Relaxed structures: TiNb5C3N3

Biaxial strain was applied to TiNb5C3N3 in the (010) plane. Positive strain is tensile. Indices refer to the conventional cell of the ordered crystal (Cm). The atoms and the rest of the lattice relaxed, so that the only stress is the imposed one.

TiNb5C3N3 (Cm), -0.8% biaxial strain in the (010) plane, relaxed in PBE:
{"group": "Cm", "cell": {"a": 13.541, "b": 3.148, "c": 6.241, "beta": 103.32}, "sites": [["C", "2a", 0.0003, 0, 0.4992], ["C", "2a", 0.0027, 0, 0.0009], ["C", "2a", 0.3299, 0, 0.1645], ["N", "2a", 0.1672, 0.5, 0.8425], ["N", "2a", 0.1681, 0.5, 0.332], ["N", "2a", 0.3312, 0, 0.6642], ["Nb", "2a", 0.0009, 0.5, 0.7533], ["Nb", "2a", 0.161, 0, 0.5866], ["Nb", "2a", 0.3351, 0.5, 0.9288], ["Nb", "2a", 0.3382, 0.5, 0.4065], ["Nb", "2a", 0.4996, 0, 0.2452], ["Ti", "2a", 0.1658, 0, 0.0763]]}

TiNb5C3N3 (Cm), -1.6% biaxial strain in the (010) plane, relaxed in PBE:
{"group": "Cm", "cell": {"a": 13.432, "b": 3.166, "c": 6.191, "beta": 103.32}, "sites": [["C", "2a", 0.1702, 0.5, 0.8356], ["C", "2a", 0.4973, 0.5, 0.9992], ["C", "2a", 0.4997, 0.5, 0.5007], ["N", "2a", 0.1685, 0.5, 0.3356], ["N", "2a", 0.3319, 0, 0.6679], ["N", "2a", 0.3329, 0, 0.1576], ["Nb", "2a", 0.0003, 0.5, 0.7541], ["Nb", "2a", 0.1624, 0, 0.5937], ["Nb", "2a", 0.1653, 0, 0.0717], ["Nb", "2a", 0.3383, 0.5, 0.4128], ["Nb", "2a", 0.4992, 0, 0.2474], ["Ti", "2a", 0.334, 0.5, 0.9237]]}

TiNb5C3N3 (Cm), -2.4% biaxial strain in the (010) plane, relaxed in PBE:
{"group": "Cm", "cell": {"a": 13.323, "b": 3.185, "c": 6.141, "beta": 103.32}, "sites": [["C", "2a", 0.1702, 0.5, 0.8357], ["C", "2a", 0.4972, 0.5, 0.9991], ["C", "2a", 0.4997, 0.5, 0.5006], ["N", "2a", 0.1683, 0.5, 0.3355], ["N", "2a", 0.332, 0, 0.6678], ["N", "2a", 0.3331, 0, 0.1578], ["Nb", "2a", 0.0001, 0.5, 0.7534], ["Nb", "2a", 0.1631, 0, 0.594], ["Nb", "2a", 0.1656, 0, 0.0721], ["Nb", "2a", 0.3375, 0.5, 0.4122], ["Nb", "2a", 0.4993, 0, 0.2479], ["Ti", "2a", 0.3339, 0.5, 0.9238]]}

TiNb5C3N3 (Cm), -2.4% biaxial strain in the (010) plane, other dimensions held, relaxed in PBE:
{"group": "Cm", "cell": {"a": 13.323, "b": 3.132, "c": 6.141, "beta": 103.32}, "sites": [["C", "2a", 0.0003, 0, 0.4994], ["C", "2a", 0.0029, 0, 0.001], ["C", "2a", 0.3297, 0, 0.1643], ["N", "2a", 0.1669, 0.5, 0.843], ["N", "2a", 0.168, 0.5, 0.3305], ["N", "2a", 0.3316, 0, 0.6643], ["Nb", "2a", 0.0009, 0.5, 0.7524], ["Nb", "2a", 0.1623, 0, 0.5868], ["Nb", "2a", 0.3344, 0.5, 0.9271], ["Nb", "2a", 0.3372, 0.5, 0.407], ["Nb", "2a", 0.4997, 0, 0.2462], ["Ti", "2a", 0.1661, 0, 0.078]]}
